Relaxed structures: Cd4SeTe3

Films of Cd4SeTe3 with (010) faces were cut to different thicknesses. Each has the bulk's composition, and bare surfaces. Indices refer to the conventional cell of the ordered crystal (Cm). On the hexagonal axes of the simpler crystal in which Se and Te aren't told apart, (010) is of the type {11-20}. The in-plane lattice was held at the bulk's, and all atoms relaxed.

Cd4SeTe3 (Cm), relaxed in PBE (Quantum ESPRESSO):
{"group": "Cm", "cell": {"a": 17.076, "b": 4.614, "c": 7.975, "beta": 117.83}, "sites": [["Cd", "2a", 0.2496, 0, 0.5815], ["Cd", "2a", 0.2582, 0.5, 0.0939], ["Cd", "2a", 0.4932, 0, 0.1708], ["Cd", "2a", 0.4994, 0.5, 0.6538], ["Se", "2a", 0.4382, 0.5, 0.2719], ["Te", "2a", 0.1836, 0.5, 0.3495], ["Te", "2a", 0.1899, 0, 0.8589], ["Te", "2a", 0.438, 0, 0.7697]]}

The (010) surface of Cd4SeTe3 (Cm), 4.6 Å film, relaxed in PBE (Quantum ESPRESSO):
16
Lattice="15.1008 -0.0004 0 -0.0008 7.9749 0 0 0 15.3042" pbc="T T F"
Te 1.081 6.688 6.082
Te 4.945 1.275 6.166
Te 12.319 1.273 6.238
Se 8.641 6.715 6.622
Cd 14.976 1.023 7.132
Cd 3.641 6.987 7.197
Cd 7.439 0.948 7.415
Cd 11.133 6.989 7.427
Cd 3.583 3.002 7.878
Cd 14.989 4.936 7.889
Cd 11.192 2.999 8.107
Cd 7.425 5.01 8.173
Se 1.091 2.728 8.682
Te 4.769 5.26 9.066
Te 12.495 5.263 9.138
Te 8.632 2.7 9.222

The (010) surface of Cd4SeTe3 (Cm), 6.9 Å film, relaxed in PBE (Quantum ESPRESSO):
24
Lattice="15.1008 -0.0004 0 -0.0008 7.9749 0 0 0 17.6084" pbc="T T F"
Te 4.723 1.484 6.272
Te 12.351 1.544 6.278
Te 0.959 6.403 6.298
Se 8.557 6.609 6.476
Cd 7.355 0.897 6.983
Cd 14.966 0.895 7.035
Cd 3.598 7.004 6.955
Cd 11.07 7.143 6.977
Cd 3.841 2.502 8.804
Se 1.044 2.558 8.804
Cd 11.52 2.587 8.804
Te 8.609 2.7 8.804
Cd 0.221 5.242 8.804
Te 4.869 5.27 8.804
Te 12.361 5.367 8.804
Cd 7.802 5.511 8.804
Cd 7.355 0.897 10.625
Cd 14.966 0.895 10.573
Cd 11.07 7.143 10.632
Cd 3.598 7.004 10.654
Se 8.557 6.609 11.132
Te 4.723 1.484 11.336
Te 12.351 1.544 11.33
Te 0.959 6.403 11.31

The (010) surface of Cd4SeTe3 (Cm), 9.2 Å film, relaxed in PBE (Quantum ESPRESSO):
32
Lattice="15.1008 -0.0004 0 -0.0008 7.9749 0 0 0 19.9126" pbc="T T F"
Te 4.734 1.449 6.181
Te 12.327 1.458 6.225
Te 0.951 6.509 6.231
Se 8.54 6.614 6.559
Cd 3.564 7.042 7.039
Cd 7.297 0.874 7.105
Cd 14.923 0.931 7.14
Cd 11.039 7.133 7.129
Cd 3.798 2.589 8.607
Cd 11.428 2.605 8.646
Cd 0.147 5.238 8.627
Se 1.038 2.639 8.798
Cd 7.737 5.437 8.797
Te 8.563 2.656 8.9
Te 4.827 5.299 8.858
Te 12.336 5.322 8.881
Te 4.786 1.335 11.032
Te 1.012 6.643 11.013
Te 12.378 1.312 11.055
Cd 0.187 1.45 11.116
Se 8.588 6.627 11.115
Cd 7.698 1.251 11.285
Cd 3.877 6.592 11.267
Cd 11.348 6.577 11.305
Cd 3.489 3.146 12.783
Cd 7.373 4.918 12.772
Cd 14.847 4.861 12.808
Cd 11.115 3.055 12.873
Se 0.99 2.627 13.353
Te 8.502 2.522 13.682
Te 4.777 5.446 13.687
Te 12.284 5.436 13.732

The (010) surface of Cd4SeTe3 (Cm), 11.5 Å film, relaxed in PBE (Quantum ESPRESSO):
40
Lattice="15.1008 -0.0004 0 -0.0008 7.9749 0 0 0 22.2169" pbc="T T F"
Te 4.674 1.47 6.221
Te 12.333 1.501 6.245
Te 0.912 6.473 6.287
Se 8.507 6.622 6.552
Cd 3.536 7.033 7.011
Cd 11.01 7.169 7.05
Cd 7.261 0.883 7.052
Cd 14.907 0.91 7.173
Cd 3.767 2.567 8.69
Cd 11.425 2.61 8.691
Cd 0.13 5.219 8.708
Se 1.016 2.614 8.85
Te 8.557 2.696 8.797
Te 4.833 5.268 8.776
Te 12.321 5.332 8.768
Cd 7.733 5.472 8.831
Te 4.757 1.327 11.108
Cd 7.659 1.275 11.108
Cd 0.164 1.372 11.108
Te 12.371 1.361 11.108
Te 0.994 6.568 11.108
Cd 3.855 6.582 11.108
Cd 11.335 6.642 11.108
Se 8.591 6.687 11.108
Se 1.016 2.614 13.367
Te 8.557 2.696 13.42
Te 4.833 5.268 13.441
Te 12.321 5.332 13.448
Cd 7.733 5.472 13.386
Cd 3.767 2.567 13.527
Cd 11.425 2.61 13.526
Cd 0.13 5.219 13.509
Cd 14.907 0.91 15.044
Cd 7.261 0.883 15.165
Cd 3.536 7.033 15.206
Cd 11.01 7.169 15.167
Se 8.507 6.622 15.665
Te 0.912 6.473 15.93
Te 4.674 1.47 15.996
Te 12.333 1.501 15.972
